Computed properties of Ca4S3OCl4 (C2)

This crystal was built from CaOCl (C2/m) by replacing 75% of the O by S in an ordered pattern.

Structure relaxed by HSE06+D3 in the program VASP. Relaxed separately: r2SCAN+D3(BJ) (VASP) and rev-vdW-DF2 (VASP).

Computing times, on virtual CPUs of a shared Intel Xeon server
Method | k-points | One run
HSE06+D3 (VASP) | 3×2×3 | 5 min on 12 CPUs
rev-vdW-DF2 (VASP) | 6×5×6 | 3.4 min on 4 CPUs
r2SCAN+D3(BJ) (VASP) | 6×5×6 | 4.9 min on 6 CPUs
One run is the wall time to compute the 12-atom cell from scratch, at fixed geometry with those k-points, plus any analysis of its bands, orbitals and charges, which differs between methods. Semilocal runs correct the energies, forces and stresses of HSE06+D3 (VASP) for a coarse k-mesh, and a single run's time leaves them out.

The cell's proportions changed by 25% as it relaxed. A machine-learned potential finds that this structure, once disturbed, distorts and gains at least 26 meV per atom. The formation energy's elemental references include the S8 molecule. HSE06+D3 (VASP): In tests on layered crystals, this functional mostly had a layer's own lattice within 1%, but put the layers 2 to 3% too far apart. The HSE06+D3 k-mesh is coarse, which can put its gap about 0.1 eV off.

{"space_group": "C2 (No. 5)", "abc_angstrom": [17.172, 4.865, 7.034], "angles": [90, 111.64, 90], "sites": [["S", "2b", 0, 0.7532, 0.5], ["S", "2a", 0, 0.4502, 0], ["S", "2b", 0, 0.1767, 0.5], ["O", "2a", 0, 0.7955, 0], ["Cl", "4c", 0.3171, 0.4718, 0.0011], ["Cl", "4c", 0.1826, 0.485, 0.4806], ["Ca", "4c", 0.1271, 0.471, 0.8097], ["Ca", "4c", 0.1003, 0.9844, 0.2838]]}

Property | HSE06+D3 | r2SCAN+D3(BJ) | rev-vdW-DF2
Band gap (eV) | 2.15 | 1.27 | 0.86
Formation energy (eV/atom) | n/a | −2.247 | −2.112
Volume per atom (Å³) | 22.76 | 22.28 | 22.36

In HSE06+D3 the gap is indirect.